Relaxed structures: BaPd3Ga4

One point defect at a time was put into BaPd3Ga4: Ga vacancy; Ba vacancy; Ba interstitial. The perfect cell has 32 atoms. Its lattice was held, and the atoms relaxed.

A neutral Ga vacancy in BaPd3Ga4 (P4/mmm), 32-atom cell, relaxed in r2SCAN:
{"group": "Imm2", "cell": {"a": 8.792, "b": 8.792, "c": 16.556}, "sites": [["Ba", "4c", 0.2439, 0, 0.2531], ["Ba", "4c", 0.2483, 0.5, 0.2503], ["Ga", "2a", 0, 0, 0.0827], ["Ga", "2a", 0, 0, 0.5735], ["Ga", "2a", 0, 0, 0.9178], ["Ga", "2b", 0, 0.5, 0.0816], ["Ga", "2b", 0, 0.5, 0.4213], ["Ga", "2b", 0, 0.5, 0.5848], ["Ga", "2b", 0, 0.5, 0.914], ["Ga", "8e", 0.2485, 0.2486, 0.5828], ["Ga", "8e", 0.2491, 0.2504, 0.4179], ["Pd", "4c", 0.2474, 0.5, 0.9988], ["Pd", "4c", 0.2499, 0.5, 0.502], ["Pd", "4d", 0, 0.2477, 0.6612], ["Pd", "4d", 0, 0.2487, 0.8378], ["Pd", "4d", 0, 0.2498, 0.16], ["Pd", "4d", 0, 0.2609, 0.3393]]}

A neutral Ga vacancy in BaPd3Ga4 (P4/mmm), 32-atom cell, relaxed in PBEsol:
{"group": "Imm2", "cell": {"a": 8.7, "b": 8.7, "c": 16.451}, "sites": [["Ba", "4c", 0.2441, 0, 0.2529], ["Ba", "4c", 0.2487, 0.5, 0.2504], ["Ga", "2a", 0, 0, 0.0839], ["Ga", "2a", 0, 0, 0.5751], ["Ga", "2a", 0, 0, 0.9168], ["Ga", "2b", 0, 0.5, 0.0828], ["Ga", "2b", 0, 0.5, 0.4197], ["Ga", "2b", 0, 0.5, 0.5859], ["Ga", "2b", 0, 0.5, 0.9132], ["Ga", "8e", 0.2487, 0.2499, 0.4167], ["Ga", "8e", 0.2492, 0.2488, 0.5838], ["Pd", "4c", 0.248, 0.5, 0.9986], ["Pd", "4c", 0.2499, 0.5, 0.5017], ["Pd", "4d", 0, 0.2475, 0.6635], ["Pd", "4d", 0, 0.2486, 0.8353], ["Pd", "4d", 0, 0.2498, 0.1632], ["Pd", "4d", 0, 0.2591, 0.3366]]}

A neutral Ba vacancy in BaPd3Ga4 (P4/mmm), 32-atom cell, relaxed in r2SCAN:
{"group": "I4/mmm", "cell": {"a": 8.792, "c": 16.556}, "sites": [["Ba", "2b", 0, 0, 0.5], ["Ba", "4c", 0, 0.5, 0], ["Ga", "16n", 0, 0.2453, 0.1649], ["Ga", "16n", 0, 0.2506, 0.3326], ["Pd", "4d", 0, 0.5, 0.25], ["Pd", "4e", 0, 0, 0.2504], ["Pd", "16m", 0.2499, 0.2499, 0.0886]]}

A neutral Ba vacancy in BaPd3Ga4 (P4/mmm), 32-atom cell, relaxed in PBEsol:
{"group": "I4/mmm", "cell": {"a": 8.7, "c": 16.451}, "sites": [["Ba", "2b", 0, 0, 0.5], ["Ba", "4c", 0, 0.5, 0], ["Ga", "16n", 0, 0.2453, 0.1638], ["Ga", "16n", 0, 0.2507, 0.3339], ["Pd", "4d", 0, 0.5, 0.25], ["Pd", "4e", 0, 0, 0.2508], ["Pd", "16m", 0.2499, 0.2499, 0.0858]]}

A neutral Ba interstitial in BaPd3Ga4 (P4/mmm), 32-atom cell, relaxed in r2SCAN:
{"group": "I4/mmm", "cell": {"a": 8.792, "c": 16.556}, "sites": [["Ba", "2b", 0, 0, 0.5], ["Ba", "8f", 0.25, 0.25, 0.25], ["Ga", "16n", 0, 0.2463, 0.0852], ["Ga", "16n", 0, 0.2862, 0.4142], ["Pd", "4e", 0, 0, 0.1645], ["Pd", "4e", 0, 0, 0.3342], ["Pd", "8g", 0, 0.5, 0.1724], ["Pd", "8h", 0.2424, 0.2424, 0]]}

A neutral Ba interstitial in BaPd3Ga4 (P4/mmm), 32-atom cell, relaxed in PBEsol:
{"group": "I4/mmm", "cell": {"a": 8.7, "c": 16.451}, "sites": [["Ba", "2b", 0, 0, 0.5], ["Ba", "8f", 0.25, 0.25, 0.25], ["Ga", "16n", 0, 0.2458, 0.0862], ["Ga", "16n", 0, 0.2833, 0.4131], ["Pd", "4e", 0, 0, 0.1677], ["Pd", "4e", 0, 0, 0.3345], ["Pd", "8g", 0, 0.5, 0.1729], ["Pd", "8h", 0.2429, 0.2429, 0]]}
